Relaxed structures: Ga3Al5PAs7

One point defect at a time was put into Ga3Al5PAs7: Al vacancy (site 3 of 5); As vacancy (site 7 of 7). The perfect cell has 32 atoms. Its lattice was held, and the atoms relaxed.

Ga3Al5PAs7 (Pm), relaxed in PBEsol:
{"group": "Pm", "cell": {"a": 9.77, "b": 3.993, "c": 9.772, "beta": 109.51}, "sites": [["Al", "1a", 0.2489, 0, 0.7424], ["Al", "1a", 0.4935, 0, 0.4991], ["Al", "1b", 0.1312, 0.5, 0.3811], ["Al", "1b", 0.3756, 0.5, 0.1224], ["Al", "1b", 0.6252, 0.5, 0.8753], ["As", "1a", 0.5002, 0, 0.2497], ["As", "1a", 0.7507, 0, 0.0011], ["As", "1a", 0.9996, 0, 0.7501], ["As", "1b", 0.127, 0.5, 0.1283], ["As", "1b", 0.3729, 0.5, 0.8706], ["As", "1b", 0.6211, 0.5, 0.6236], ["As", "1b", 0.8786, 0.5, 0.3776], ["Ga", "1a", 0.0015, 0, 0.0018], ["Ga", "1a", 0.7523, 0, 0.2524], ["Ga", "1b", 0.8724, 0.5, 0.6256], ["P", "1a", 0.2492, 0, 0.4988]]}

A neutral Al vacancy (site 3 of 5) in Ga3Al5PAs7 (Pm), 32-atom cell, relaxed in PBEsol:
31
Lattice="0 -7.9856 0 9.7701 0 -0.004 -3.2604 -3.9928 9.2125" pbc="T T T"
Ga 0.002 -7.986 0.014
Ga 0.031 -3.993 0.028
Al 3.305 -6.066 1.219
As 0.834 -6.001 1.207
As 0.834 -1.984 1.207
Al 3.305 -1.919 1.219
Ga 6.483 -7.986 2.287
As 4.09 -3.993 2.281
Ga 6.559 -3.993 2.323
As 4.058 -7.986 2.615
As 7.381 -6.013 3.456
As 7.381 -1.972 3.456
Al 0.093 -6.057 3.576
Al 0.093 -1.929 3.576
P 0.799 -3.993 4.589
Al 3.188 -3.993 4.569
P 0.945 -7.986 4.676
As 3.966 -9.871 5.585
As 3.966 -6.1 5.585
Ga 6.413 -9.967 5.719
Ga 6.413 -6.005 5.719
Al 0.013 -7.986 6.841
Al 0.009 -3.993 6.84
As 7.3 -7.986 6.893
As 7.288 -3.993 6.875
Al 3.249 -9.952 7.963
Al 3.249 -6.019 7.963
As 0.79 -9.994 8.064
As 0.79 -5.977 8.064
As 4.053 -3.993 9.141
As 4.078 -7.986 9.193

A neutral As vacancy (site 7 of 7) in Ga3Al5PAs7 (Pm), 32-atom cell, spin-polarized, relaxed in PBEsol:
31
Lattice="0 -7.9856 0 9.7701 0 -0.004 -3.2604 -3.9928 9.2125" pbc="T T T"
As 7.351 -3.993 0.038
Ga 0.031 -3.993 0.055
As 0.733 -6.073 1.125
As 0.733 -1.913 1.125
Al 3.204 -6.038 1.154
Al 3.204 -1.947 1.154
Ga 6.53 -7.986 1.964
As 4.021 -3.993 2.286
Ga 6.514 -3.993 2.343
As 4.064 -7.986 2.37
As 7.334 -6.056 3.373
As 7.334 -1.93 3.373
Al 0.028 -5.995 3.49
Al 0.028 -1.991 3.49
P 0.816 -7.986 4.62
P 0.806 -3.993 4.584
Al 3.203 -3.993 4.608
Al 3.201 -7.986 4.719
Ga 6.53 -9.943 5.701
Ga 6.53 -6.028 5.701
As 4.07 -10.02 5.838
As 4.07 -5.951 5.838
Al 0.026 -3.993 6.848
As 7.32 -3.993 6.825
As -2.382 -7.986 6.938
Al 0.111 -7.986 6.899
As 0.889 -10.033 8.084
As 0.889 -5.938 8.084
Al 3.368 -10.13 8.214
Al 3.368 -5.841 8.214
Ga 6.161 -3.993 9.065
